Relaxed structures: YCuO2

In YCuO2, one Y atom in 7 was replaced by Cd or Sn. All runs used one cell of 28 atoms, in which the atoms and the lattice relaxed.

Cd substituting for Y in YCuO2 (R-3m), 1 in 7, spin-polarized, relaxed in r2SCAN (VASP):
{"group": "R-3", "cell": {"a": 9.274, "c": 17.254}, "sites": [["Cd", "3a", 0, 0, 0], ["Cu", "3b", 0, 0, 0.5], ["Cu", "18f", 0.0487, 0.807, 0.1675], ["O", "6c", 0, 0, 0.3947], ["O", "18f", 0.0477, 0.8106, 0.2726], ["O", "18f", 0.0483, 0.8027, 0.063], ["Y", "18f", 0.0499, 0.809, 0.666]]}

Cd substituting for Y in YCuO2 (R-3m), 1 in 7, spin-polarized, relaxed in PBEsol (VASP):
{"group": "R-3", "cell": {"a": 9.249, "c": 17.068}, "sites": [["Cd", "3a", 0, 0, 0], ["Cu", "3b", 0, 0, 0.5], ["Cu", "18f", 0.0489, 0.2413, 0.1676], ["O", "6c", 0, 0, 0.3942], ["O", "18f", 0.0476, 0.2369, 0.2732], ["O", "18f", 0.0481, 0.245, 0.0628], ["Y", "18f", 0.0497, 0.2406, 0.6658]]}

Sn substituting for Y in YCuO2 (R-3m), 1 in 7, spin-polarized, relaxed in r2SCAN (VASP):
{"group": "R-3", "cell": {"a": 9.321, "c": 17.109}, "sites": [["Cu", "3b", 0, 0, 0.5], ["Cu", "18f", 0.0473, 0.2376, 0.1672], ["O", "6c", 0, 0, 0.3937], ["O", "18f", 0.0468, 0.2359, 0.0609], ["O", "18f", 0.0474, 0.2378, 0.2735], ["Sn", "3a", 0, 0, 0], ["Y", "18f", 0.048, 0.2386, 0.6663]]}

Sn substituting for Y in YCuO2 (R-3m), 1 in 7, spin-polarized, relaxed in PBEsol (VASP):
{"group": "R-3", "cell": {"a": 9.28, "c": 16.987}, "sites": [["Cu", "3b", 0, 0, 0.5], ["Cu", "18f", 0.0481, 0.8092, 0.1676], ["O", "6c", 0, 0, 0.3935], ["O", "18f", 0.0472, 0.8098, 0.0612], ["O", "18f", 0.0472, 0.8097, 0.2739], ["Sn", "3a", 0, 0, 0], ["Y", "18f", 0.0477, 0.8094, 0.6662]]}
